Relaxed structures: HfSe2

In HfSe2, a fraction x of the Se atoms was replaced by Te. Every composition used one cell of 6 atoms with 4 of these sites, and the atoms and the lattice relaxed.

Hf2Te3Se (Cm), relaxed in rVV10:
{"group": "Cm", "cell": {"a": 15.019, "b": 3.953, "c": 6.854, "beta": 117.08}, "sites": [["Hf", "2a", 0.4947, 0, 0.5008], ["Hf", "2a", 0.4958, 0.5, 0.9899], ["Se", "2a", 0.3838, 0, 0.7191], ["Te", "2a", 0.1308, 0.5, 0.3007], ["Te", "2a", 0.1325, 0, 0.7953], ["Te", "2a", 0.3624, 0.5, 0.1942]]}

HfTe2 (C2/m), relaxed in r2SCAN+D3(BJ):
{"group": "C2/m", "cell": {"a": 6.887, "b": 3.974, "c": 6.76, "beta": 90.0}, "sites": [["Hf", "2a", 0, 0, 0], ["Te", "4i", 0.1668, 0.5, 0.7423]]}

HfTe2 (C2/m), relaxed in rVV10:
{"group": "C2/m", "cell": {"a": 6.954, "b": 4.01, "c": 6.753, "beta": 90.05}, "sites": [["Hf", "2a", 0, 0, 0], ["Te", "4i", 0.1667, 0.5, 0.737]]}
